Relaxed structures: Si4GeSn3

A uniaxial stress strained Si4GeSn3 along [010]. Positive strain is tensile. Indices refer to the conventional cell of the ordered crystal (P2). On the tetragonal axes of the simpler crystal in which Ge and Sn aren't told apart, [010] is of the type <100>. The atoms and the rest of the lattice relaxed, so that the only stress is the imposed one.

Si4GeSn3 (P2), relaxed in r2SCAN (VASP):
{"group": "P2", "cell": {"a": 5.863, "b": 5.919, "c": 5.876, "beta": 90.35}, "sites": [["Ge", "1a", 0, 0.0222, 0], ["Si", "1b", 0, 0.4754, 0.5], ["Si", "1d", 0.5, 0.0238, 0.5], ["Si", "2e", 0.241, 0.2427, 0.2643], ["Sn", "1c", 0.5, 0.4756, 0], ["Sn", "2e", 0.2428, 0.7588, 0.7371]]}

Si4GeSn3 (P2), +1% uniaxial strain along [010], relaxed in r2SCAN (VASP):
{"group": "P2", "cell": {"a": 5.847, "b": 5.978, "c": 5.86, "beta": 90.35}, "sites": [["Ge", "1a", 0, 0.0219, 0], ["Si", "1b", 0, 0.4755, 0.5], ["Si", "1d", 0.5, 0.0238, 0.5], ["Si", "2e", 0.241, 0.2428, 0.2642], ["Sn", "1c", 0.5, 0.4758, 0], ["Sn", "2e", 0.2428, 0.7588, 0.737]]}

Si4GeSn3 (P2), +1% uniaxial strain along [010], relaxed in PBEsol (VASP):
{"group": "P2", "cell": {"a": 5.831, "b": 5.959, "c": 5.843, "beta": 90.39}, "sites": [["Ge", "1a", 0, 0.0221, 0], ["Si", "1b", 0, 0.4755, 0.5], ["Si", "1d", 0.5, 0.024, 0.5], ["Si", "2e", 0.2407, 0.2427, 0.2644], ["Sn", "1c", 0.5, 0.4751, 0], ["Sn", "2e", 0.2429, 0.7589, 0.7369]]}

Si4GeSn3 (P2), +2% uniaxial strain along [010], relaxed in r2SCAN (VASP):
{"group": "P2", "cell": {"a": 5.83, "b": 6.037, "c": 5.844, "beta": 90.35}, "sites": [["Ge", "1a", 0, 0.0219, 0], ["Si", "1b", 0, 0.4755, 0.5], ["Si", "1d", 0.5, 0.0237, 0.5], ["Si", "2e", 0.241, 0.2427, 0.2643], ["Sn", "1c", 0.5, 0.4759, 0], ["Sn", "2e", 0.2429, 0.7587, 0.7371]]}

Si4GeSn3 (P2), +2% uniaxial strain along [010], relaxed in PBEsol (VASP):
{"group": "P2", "cell": {"a": 5.814, "b": 6.018, "c": 5.826, "beta": 90.39}, "sites": [["Ge", "1a", 0, 0.022, 0], ["Si", "1b", 0, 0.4755, 0.5], ["Si", "1d", 0.5, 0.024, 0.5], ["Si", "2e", 0.2407, 0.2427, 0.2644], ["Sn", "1c", 0.5, 0.4753, 0], ["Sn", "2e", 0.2429, 0.7589, 0.7368]]}

Si4GeSn3 (P2), +3% uniaxial strain along [010], relaxed in r2SCAN (VASP):
{"group": "P2", "cell": {"a": 5.814, "b": 6.097, "c": 5.828, "beta": 90.34}, "sites": [["Ge", "1a", 0, 0.0219, 0], ["Si", "1b", 0, 0.4755, 0.5], ["Si", "1d", 0.5, 0.0236, 0.5], ["Si", "2e", 0.241, 0.2427, 0.2643], ["Sn", "1c", 0.5, 0.4761, 0], ["Sn", "2e", 0.2429, 0.7587, 0.7372]]}

Si4GeSn3 (P2), +3% uniaxial strain along [010], relaxed in PBEsol (VASP):
{"group": "P2", "cell": {"a": 5.798, "b": 6.077, "c": 5.81, "beta": 90.39}, "sites": [["Ge", "1a", 0, 0.022, 0], ["Si", "1b", 0, 0.4755, 0.5], ["Si", "1d", 0.5, 0.0239, 0.5], ["Si", "2e", 0.2407, 0.2427, 0.2644], ["Sn", "1c", 0.5, 0.4755, 0], ["Sn", "2e", 0.2429, 0.7588, 0.7368]]}

Si4GeSn3 (P2), +3% uniaxial strain along [010], other dimensions held, relaxed in r2SCAN (VASP):
{"group": "P2", "cell": {"a": 5.864, "b": 6.097, "c": 5.876, "beta": 90.35}, "sites": [["Ge", "1a", 0, 0.0216, 0], ["Si", "1b", 0, 0.4757, 0.5], ["Si", "1d", 0.5, 0.0235, 0.5], ["Si", "2e", 0.2412, 0.2429, 0.2642], ["Sn", "1c", 0.5, 0.4763, 0], ["Sn", "2e", 0.2431, 0.7586, 0.7372]]}

Si4GeSn3 (P2), +3% uniaxial strain along [010], other dimensions held, relaxed in PBEsol (VASP):
{"group": "P2", "cell": {"a": 5.849, "b": 6.077, "c": 5.86, "beta": 90.39}, "sites": [["Ge", "1a", 0, 0.0218, 0], ["Si", "1b", 0, 0.4756, 0.5], ["Si", "1d", 0.5, 0.0236, 0.5], ["Si", "2e", 0.241, 0.2428, 0.2643], ["Sn", "1c", 0.5, 0.4758, 0], ["Sn", "2e", 0.243, 0.7588, 0.737]]}
